Relaxed structures: VCo2Ga

Films of VCo2Ga with (110) faces were cut to different thicknesses. Each has the bulk's composition, and bare surfaces. The in-plane lattice was held at the bulk's, and all atoms relaxed.

The (110) surface of VCo2Ga (Fm-3m), 4.0 Å film, spin-polarized, relaxed in PBEsol:
8
Lattice="4.019 0 0 0 5.6837 0 0 0 15.0096" pbc="T T F"
Ga 2.009 0 6.256
Co 0 1.42 6.621
Co 0 4.264 6.621
V 2.009 2.842 6.688
V 0 0 8.322
Co 2.009 1.422 8.388
Co 2.009 4.261 8.388
Ga 0 2.842 8.754

The (110) surface of VCo2Ga (Fm-3m), 4.0 Å film, spin-polarized, relaxed in r2SCAN (doubtful):
8
Lattice="4.0434 0 0 0 5.7182 0 0 0 15.0096" pbc="T T F"
Ga 2.022 0 6.296
Co 0 1.456 6.611
V 2.022 2.859 6.627
Co 0 4.262 6.611
V 0 0 8.383
Co 2.022 1.403 8.398
Co 2.022 4.315 8.398
Ga 0 2.859 8.714

The (110) surface of VCo2Ga (Fm-3m), 6.0 Å film, spin-polarized, relaxed in PBEsol:
12
Lattice="4.019 0 0 0 5.6837 0 0 0 17.0192" pbc="T T F"
Ga 2.009 0 6.287
Co 0 1.398 6.644
V 2.009 2.842 6.595
Co 0 4.286 6.644
V 0 0 8.51
Co 2.009 1.405 8.51
Ga 0 2.842 8.51
Co 2.009 4.279 8.51
Co 0 1.398 10.375
V 2.009 2.842 10.425
Co 0 4.286 10.375
Ga 2.009 0 10.732

The (110) surface of VCo2Ga (Fm-3m), 6.0 Å film, spin-polarized, relaxed in r2SCAN (doubtful):
12
Lattice="4.0434 0 0 0 5.7182 0 0 0 17.0192" pbc="T T F"
Ga 2.022 0 6.349
V 2.022 2.859 6.538
Co 0 1.414 6.592
Co 0 4.304 6.592
V 0 0 8.51
Co 2.022 1.413 8.51
Ga 0 2.859 8.51
Co 2.022 4.305 8.51
Co 0 1.414 10.428
Co 0 4.304 10.428
V 2.022 2.859 10.481
Ga 2.022 0 10.67

The (110) surface of VCo2Ga (Fm-3m), 8.0 Å film, spin-polarized, relaxed in PBEsol:
16
Lattice="4.019 0 0 0 5.6837 0 0 0 19.0287" pbc="T T F"
Ga 2.009 0 6.304
V 2.009 2.842 6.587
Co 0 1.423 6.66
Co 0 4.261 6.66
V 0 0 8.438
Co 2.009 1.426 8.481
Co 2.009 4.258 8.481
Ga 0 2.842 8.578
Ga 2.009 0 10.451
Co 0 1.416 10.548
Co 0 4.268 10.548
V 2.009 2.842 10.591
V 0 0 12.442
Co 2.009 1.419 12.369
Co 2.009 4.265 12.369
Ga 0 2.842 12.725

The (110) surface of VCo2Ga (Fm-3m), 8.0 Å film, spin-polarized, relaxed in r2SCAN (doubtful):
16
Lattice="4.0434 0 0 0 5.7182 0 0 0 19.0287" pbc="T T F"
Ga 2.022 0 6.334
V 2.022 2.859 6.532
Co 0 1.431 6.595
Co 0 4.288 6.595
V 0 0 8.447
Co 2.022 1.425 8.476
Co 2.022 4.293 8.476
Ga 0 2.859 8.553
Ga 2.022 0 10.476
Co 0 1.434 10.552
V 2.022 2.859 10.582
Co 0 4.284 10.552
Co 2.022 1.429 12.434
Co 2.022 4.29 12.434
V 0 0 12.497
Ga 0 2.859 12.695
